Relaxed structures: SrMoF6

In SrMoF6, one F atom in 24 was replaced by O, S or Cl. All runs used one cell of 32 atoms, in which the atoms and the lattice relaxed.

O substituting for F in SrMoF6 (Fm-3m), 1 in 24, spin-polarized, relaxed in PBEsol:
{"group": "P4mm", "cell": {"a": 8.689, "c": 8.68}, "sites": [["F", "1a", 0, 0, 0.2728], ["F", "1a", 0, 0, 0.7227], ["F", "1b", 0.5, 0.5, 0.2913], ["F", "2c", 0, 0.5, 0.2227], ["F", "2c", 0, 0.5, 0.7727], ["F", "4e", 0, 0.2245, 0.4978], ["F", "4e", 0, 0.2757, 0.9977], ["F", "4f", 0.2251, 0.5, 0.9987], ["F", "4f", 0.2761, 0.5, 0.4994], ["Mo", "1a", 0, 0, 0.4978], ["Mo", "1b", 0.5, 0.5, 0.5245], ["Mo", "2c", 0, 0.5, 0.9977], ["O", "1b", 0.5, 0.5, 0.7202], ["Sr", "1a", 0, 0, 0.9977], ["Sr", "1b", 0.5, 0.5, 0.0178], ["Sr", "2c", 0, 0.5, 0.4974]]}

O substituting for F in SrMoF6 (Fm-3m), 1 in 24, spin-polarized, relaxed in r2SCAN:
{"group": "P4mm", "cell": {"a": 8.731, "c": 8.723}, "sites": [["F", "1a", 0, 0, 0.2683], ["F", "1a", 0, 0, 0.7257], ["F", "1b", 0.5, 0.5, 0.2954], ["F", "2c", 0, 0.5, 0.2198], ["F", "2c", 0, 0.5, 0.7743], ["F", "4e", 0, 0.2221, 0.497], ["F", "4e", 0, 0.2779, 0.9972], ["F", "4f", 0.2282, 0.5, 0.9977], ["F", "4f", 0.2756, 0.5, 0.5017], ["Mo", "1a", 0, 0, 0.497], ["Mo", "1b", 0.5, 0.5, 0.5266], ["Mo", "2c", 0, 0.5, 0.9969], ["O", "1b", 0.5, 0.5, 0.7202], ["Sr", "1a", 0, 0, 0.9969], ["Sr", "1b", 0.5, 0.5, 0.0201], ["Sr", "2c", 0, 0.5, 0.4968]]}

O substituting for F in SrMoF6 (Fm-3m), 1 in 24, spin-polarized, relaxed in HSE06:
{"group": "P4mm", "cell": {"a": 8.732, "c": 8.725}, "sites": [["F", "1a", 0, 0, 0.2695], ["F", "1a", 0, 0, 0.7253], ["F", "1b", 0.5, 0.5, 0.2942], ["F", "2c", 0, 0.5, 0.2194], ["F", "2c", 0, 0.5, 0.7756], ["F", "4e", 0, 0.2212, 0.4974], ["F", "4e", 0, 0.2788, 0.9976], ["F", "4f", 0.2273, 0.5, 0.9981], ["F", "4f", 0.2764, 0.5, 0.5009], ["Mo", "1a", 0, 0, 0.4974], ["Mo", "1b", 0.5, 0.5, 0.5251], ["Mo", "2c", 0, 0.5, 0.9975], ["O", "1b", 0.5, 0.5, 0.7168], ["Sr", "1a", 0, 0, 0.9974], ["Sr", "1b", 0.5, 0.5, 0.0192], ["Sr", "2c", 0, 0.5, 0.4972]]}

S substituting for F in SrMoF6 (Fm-3m), 1 in 24, spin-polarized, relaxed in PBEsol:
32
Lattice="-0.0916 -0.0876 -8.6123 0.0924 -8.6123 -0.0876 -8.7034 0.0959 -0.0951" pbc="T T T"
F -0.056 -6.294 -8.652
Sr -4.389 -4.303 -8.697
F -8.762 -2.316 -8.7
Mo -0.056 -4.352 -8.623
F -1.998 -4.342 -8.375
F -4.362 -8.618 -6.824
F -8.516 -4.274 -6.776
F -0.068 -0.094 -6.272
F -4.735 -4.362 -6.242
F -2.565 -3.846 -4.837
Sr -4.298 -8.599 -4.468
F -6.721 -8.35 -4.514
F -3.677 -6.194 -4.497
F -0.247 -6.738 -4.449
Sr -0.365 -4.334 -4.351
F -8.518 -1.908 -4.398
Mo -4.438 -4.378 -4.306
F -4.734 -2.442 -4.315
F -1.999 -0.309 -4.332
Mo -0.056 -0.062 -4.332
S -6.311 -5.102 -3.584
F 0.045 -8.631 -2.477
F -3.676 -4.194 -2.489
F -4.29 -8.51 -2.113
F -0.249 -4.247 -1.947
F -6.721 -4.179 -0.336
F -6.228 -8.502 -0.172
Mo -4.279 -8.52 -0.163
F -2.329 -8.537 -0.155
F -4.28 -6.57 -0.152
Sr 0.075 -8.572 -0.112
F -4.372 -1.859 -0.085

S substituting for F in SrMoF6 (Fm-3m), 1 in 24, spin-polarized, relaxed in HSE06:
32
Lattice="-0.1341 -0.0399 -8.6553 0.1354 -8.6553 -0.0399 -8.7724 0.14 -0.1387" pbc="T T T"
Sr -4.44 -4.257 -8.73
F -0.121 -2.391 -8.656
F -4.506 -1.876 -8.725
F -0.039 -6.269 -8.65
Mo -0.075 -4.329 -8.647
F -2.021 -4.318 -8.438
F -8.59 -4.217 -6.844
F -4.496 0.035 -6.802
F -4.741 -4.336 -6.266
F -0.131 -0.039 -6.288
F -2.589 -3.829 -4.848
Sr -4.305 -8.604 -4.461
F -6.762 -8.372 -4.517
F -3.71 -6.171 -4.499
F -0.251 -6.754 -4.446
Sr -0.386 -4.325 -4.355
F -8.592 -1.835 -4.448
F -2.022 -0.241 -4.351
Mo -0.077 -0.033 -4.351
Mo -4.466 -4.353 -4.326
F -4.741 -2.414 -4.338
S -6.346 -5.036 -3.645
F -3.711 -4.184 -2.507
F -8.804 0.125 -2.55
F -4.329 -8.507 -2.082
F -0.251 -4.247 -1.926
F -6.762 -4.172 -0.308
F -6.225 -8.52 -0.15
F -4.319 -6.597 -0.161
F -2.327 -8.567 -0.121
Sr 0.111 -8.618 -0.061
Mo -4.277 -8.544 -0.135

Cl substituting for F in SrMoF6 (Fm-3m), 1 in 24, spin-polarized, relaxed in PBEsol:
32
Lattice="0.0126 0.0582 -8.6282 0.0093 -8.6303 0.0582 -8.7071 0.0097 0.0131" pbc="T T T"
Mo -4.368 -8.564 -8.557
F -4.378 -6.609 -8.563
F 0.006 -6.173 -8.561
Sr -4.364 -4.25 -8.568
F -4.368 -1.889 -8.607
F -2.421 -8.55 -8.538
Sr -0.012 -8.542 -8.542
F -6.785 -4.179 -8.377
F -0.308 -4.194 -6.675
F -4.383 -8.564 -6.602
F 0.015 -8.57 -6.174
F -3.67 -4.21 -6.174
Cl -6.281 -5.108 -5.113
F -4.661 -2.416 -4.356
Mo -4.206 -4.311 -4.303
Sr -0.16 -4.258 -4.264
F -8.472 -1.888 -4.29
F -1.964 -0.214 -4.325
Sr -4.361 -8.577 -4.244
Mo -0.017 -8.595 -4.227
F -6.781 -8.379 -4.174
F -0.302 -6.669 -4.208
F -3.678 -6.183 -4.199
F -2.376 -3.763 -3.751
F -4.668 -4.36 -2.41
F -0.06 0.013 -2.34
F -8.474 -4.305 -1.891
F -4.375 0.008 -1.942
F -1.971 -4.322 -0.225
Mo -0.033 -4.284 0.028
F -0.061 -2.339 -0.006
F -6.336 0 0

Cl substituting for F in SrMoF6 (Fm-3m), 1 in 24, spin-polarized, relaxed in HSE06:
32
Lattice="0.0077 0.1089 -8.6702 -0.0055 -8.6695 0.1089 -8.7619 -0.0053 0.008" pbc="T T T"
F -0.031 -6.146 -8.556
Sr -4.402 -4.217 -8.588
F -4.396 -1.838 -8.6
Mo -4.417 -8.55 -8.545
F -2.486 -8.516 -8.524
Sr -0.034 -8.535 -8.536
F -6.843 -4.123 -8.433
F -0.339 -4.19 -6.698
F -4.452 0.074 -6.698
F -3.699 -4.203 -6.157
F -0.036 -8.571 -6.148
Cl -6.317 -5.121 -5.11
F -1.981 -0.187 -4.377
Mo -4.226 -4.304 -4.299
Sr -0.167 -4.262 -4.262
F -4.699 -2.425 -4.35
F -8.52 -1.884 -4.309
Mo -0.034 0.049 -4.309
Sr -4.41 -8.592 -4.211
F -0.345 -6.7 -4.205
F -3.698 -6.162 -4.194
F -6.849 -8.443 -4.107
F -2.398 -3.753 -3.752
F -4.699 -4.351 -2.42
F -0.041 0.006 -2.361
F -8.525 -4.335 -1.872
F -4.384 -8.612 -1.831
F -1.987 -4.373 -0.183
Mo -0.04 -4.308 0.05
F -0.045 -2.362 -0.01
F -6.35 -0.022 -0.002
F -4.441 -6.702 0.073
